Relaxed structures: ZrSnS2Se2

In ZrSnS2Se2, one Sn atom in 4 was replaced by Ga, In or Sb. All runs used one cell of 24 atoms, in which the atoms and the lattice relaxed.

Ga substituting for Sn in ZrSnS2Se2 (P3m1), 1 in 4, spin-polarized, relaxed in r2SCAN+D3(BJ) (VASP):
{"group": "P3m1", "cell": {"a": 7.375, "c": 12.147}, "sites": [["Ga", "1a", 0, 0, 0.0186], ["S", "1b", "1/3", "2/3", 0.3722], ["S", "1c", "2/3", "1/3", 0.1299], ["S", "3d", 0.1631, 0.3261, 0.1265], ["S", "3d", 0.3333, 0.1666, 0.3721], ["Se", "1b", "1/3", "2/3", 0.8743], ["Se", "1c", "2/3", "1/3", 0.623], ["Se", "3d", 0.1666, 0.3332, 0.6227], ["Se", "3d", 0.3231, 0.1615, 0.8784], ["Sn", "3d", 0.0006, 0.5003, 0.0109], ["Zr", "1a", 0, 0, 0.4875], ["Zr", "3d", 0.5, 0.0001, 0.4875]]}

Ga substituting for Sn in ZrSnS2Se2 (P3m1), 1 in 4, spin-polarized, relaxed in PBE+D3(BJ) (VASP):
{"group": "P3m1", "cell": {"a": 7.351, "c": 11.796}, "sites": [["Ga", "1a", 0, 0, 0.0184], ["S", "1b", "1/3", "2/3", 0.3686], ["S", "1c", "2/3", "1/3", 0.1347], ["S", "3d", 0.1629, 0.3259, 0.131], ["S", "3d", 0.3334, 0.1667, 0.3684], ["Se", "1b", "1/3", "2/3", 0.8672], ["Se", "1c", "2/3", "1/3", 0.6291], ["Se", "3d", 0.1665, 0.333, 0.6285], ["Se", "3d", 0.321, 0.1605, 0.8724], ["Sn", "3d", 0.0004, 0.5002, 0.0101], ["Zr", "1a", 0, 0, 0.4876], ["Zr", "3d", 0.5001, 0.0001, 0.4878]]}

In substituting for Sn in ZrSnS2Se2 (P3m1), 1 in 4, spin-polarized, relaxed in r2SCAN+D3(BJ) (VASP):
{"group": "P3m1", "cell": {"a": 7.438, "c": 12.176}, "sites": [["In", "1a", 0, 0, 0.0167], ["S", "1b", "1/3", "2/3", 0.3744], ["S", "1c", "2/3", "1/3", 0.129], ["S", "3d", 0.1706, 0.3412, 0.1295], ["S", "3d", 0.3332, 0.1666, 0.3736], ["Se", "1b", "1/3", "2/3", 0.8747], ["Se", "1c", "2/3", "1/3", 0.6212], ["Se", "3d", 0.1665, 0.3331, 0.6215], ["Se", "3d", 0.3376, 0.1688, 0.8756], ["Sn", "3d", 0.0016, 0.5008, 0.011], ["Zr", "1a", 0, 0, 0.4875], ["Zr", "3d", 0.5, 0, 0.4876]]}

In substituting for Sn in ZrSnS2Se2 (P3m1), 1 in 4, spin-polarized, relaxed in PBE+D3(BJ) (VASP):
{"group": "P3m1", "cell": {"a": 7.406, "c": 11.86}, "sites": [["In", "1a", 0, 0, 0.0173], ["S", "1b", "1/3", "2/3", 0.3712], ["S", "1c", "2/3", "1/3", 0.1334], ["S", "3d", 0.1707, 0.3413, 0.1342], ["S", "3d", 0.3332, 0.1666, 0.37], ["Se", "1b", "1/3", "2/3", 0.8681], ["Se", "1c", "2/3", "1/3", 0.6267], ["Se", "3d", 0.1665, 0.333, 0.627], ["Se", "3d", 0.3356, 0.1678, 0.8693], ["Sn", "3d", 0.0015, 0.5007, 0.0103], ["Zr", "1a", 0, 0, 0.4876], ["Zr", "3d", 0.5, 0.0001, 0.4877]]}

Sb substituting for Sn in ZrSnS2Se2 (P3m1), 1 in 4, relaxed in r2SCAN+D3(BJ) (VASP):
{"group": "P3m1", "cell": {"a": 7.478, "c": 12.114}, "sites": [["S", "1b", "1/3", "2/3", 0.3749], ["S", "1c", "2/3", "1/3", 0.1281], ["S", "3d", 0.1705, 0.3411, 0.1304], ["S", "3d", 0.3333, 0.1666, 0.3744], ["Sb", "1a", 0, 0, 0.0072], ["Se", "1b", "1/3", "2/3", 0.8776], ["Se", "1c", "2/3", "1/3", 0.6216], ["Se", "3d", 0.1666, 0.3332, 0.6219], ["Se", "3d", 0.3396, 0.1698, 0.8757], ["Sn", "3d", 0.0012, 0.5006, 0.01], ["Zr", "1a", 0, 0, 0.4883], ["Zr", "3d", 0.0001, 0.5, 0.4884]]}

Sb substituting for Sn in ZrSnS2Se2 (P3m1), 1 in 4, relaxed in PBE+D3(BJ) (VASP):
{"group": "P3m1", "cell": {"a": 7.439, "c": 11.838}, "sites": [["S", "1b", "1/3", "2/3", 0.3711], ["S", "1c", "2/3", "1/3", 0.1332], ["S", "3d", 0.1691, 0.3382, 0.1348], ["S", "3d", 0.3332, 0.1666, 0.3708], ["Sb", "1a", 0, 0, 0.0062], ["Se", "1b", "1/3", "2/3", 0.8724], ["Se", "1c", "2/3", "1/3", 0.6264], ["Se", "3d", 0.1667, 0.3334, 0.6269], ["Se", "3d", 0.3396, 0.1698, 0.8698], ["Sn", "3d", 0.0009, 0.5005, 0.0102], ["Zr", "1a", 0, 0, 0.4883], ["Zr", "3d", 0.0001, 0.5, 0.4883]]}
